Relaxed structures: MgGa5

One point defect at a time was put into MgGa5: Mg vacancy; Ga-on-Mg antisite; Ga vacancy (next to 10 Ga and 2 Mg). The perfect cell has 24 atoms. Its lattice was held, and the atoms relaxed.

MgGa5 (R32), relaxed in PBEsol:
{"group": "R32", "cell": {"a": 5.129, "c": 14.236}, "sites": [["Ga", "6c", 0, 0, 0.3372], ["Ga", "9e", 0, 0.6674, 0.5], ["Mg", "3a", 0, 0, 0]]}

MgGa5 (R32), relaxed in r2SCAN:
{"group": "R32", "cell": {"a": 5.139, "c": 14.255}, "sites": [["Ga", "6c", 0, 0, 0.3396], ["Ga", "9e", 0, 0.6654, 0.5], ["Mg", "3a", 0, 0, 0]]}

A neutral Mg vacancy in MgGa5 (R32), 24-atom cell, relaxed in PBEsol:
{"group": "R32", "cell": {"a": 10.257, "c": 14.236}, "sites": [["Ga", "6c", 0, 0, 0.339], ["Ga", "9e", 0, 0.1682, 0.5], ["Ga", "9e", 0, 0.6668, 0.5], ["Ga", "18f", 0.0052, 0.1624, 0.1609], ["Ga", "18f", 0.0081, 0.503, 0.6591], ["Mg", "9d", 0, 0.4997, 0]]}

A neutral Mg vacancy in MgGa5 (R32), 24-atom cell, relaxed in r2SCAN:
{"group": "R32", "cell": {"a": 10.278, "c": 14.255}, "sites": [["Ga", "6c", 0, 0, 0.3414], ["Ga", "9e", 0, 0.1682, 0.5], ["Ga", "9e", 0, 0.6589, 0.5], ["Ga", "18f", 0.0026, 0.4943, 0.6558], ["Ga", "18f", 0.0133, 0.1654, 0.1591], ["Mg", "9d", 0, 0.5067, 0]]}

A neutral Ga-on-Mg antisite in MgGa5 (R32), 24-atom cell, relaxed in PBEsol:
{"group": "R32", "cell": {"a": 10.257, "c": 14.236}, "sites": [["Ga", "3a", 0, 0, 0], ["Ga", "6c", 0, 0, 0.34], ["Ga", "9e", 0, 0.1688, 0.5], ["Ga", "9e", 0, 0.6629, 0.5], ["Ga", "18f", 0.0001, 0.1647, 0.832], ["Ga", "18f", 0.0048, 0.5015, 0.6649], ["Mg", "9d", 0, 0.5012, 0]]}

A neutral Ga-on-Mg antisite in MgGa5 (R32), 24-atom cell, relaxed in r2SCAN:
{"group": "R32", "cell": {"a": 10.278, "c": 14.255}, "sites": [["Ga", "3a", 0, 0, 0], ["Ga", "6c", 0, 0, 0.3471], ["Ga", "9e", 0, 0.1738, 0.5], ["Ga", "9e", 0, 0.6601, 0.5], ["Ga", "18f", 0.0006, 0.1626, 0.8286], ["Ga", "18f", 0.0079, 0.5017, 0.6642], ["Mg", "9d", 0, 0.5034, 0]]}

A neutral Ga vacancy (next to 10 Ga and 2 Mg) in MgGa5 (R32), 24-atom cell, relaxed in PBEsol:
23
Lattice="0 -5.9219 -4.7452 -5.1285 2.961 -4.7452 5.1285 2.961 -4.7452" pbc="T T T"
Ga 0.843 1.412 -11.818
Ga 0.104 3 -9.662
Ga 2.6 -1.449 -9.609
Ga -2.449 -1.37 -9.475
Ga 0.071 -0.067 -9.379
Mg -2.428 1.486 -9.374
Ga -1.826 -2.989 -7.259
Ga 3.342 -2.879 -7.151
Ga 0.681 1.5 -7.245
Ga 0.775 4.381 -7.171
Ga 0.775 -4.381 -7.065
Ga 3.28 0 -7.118
Ga 3.342 2.879 -7.084
Ga 0.681 -1.5 -6.991
Ga -1.826 2.989 -6.976
Mg -2.428 -1.486 -4.861
Ga 0.071 0.067 -4.857
Ga -2.449 1.37 -4.76
Mg -5.075 2.961 -4.745
Mg 0.071 2.961 -4.745
Ga 0.104 -3 -4.573
Ga 2.6 1.449 -4.626
Ga 0.843 -1.412 -2.417
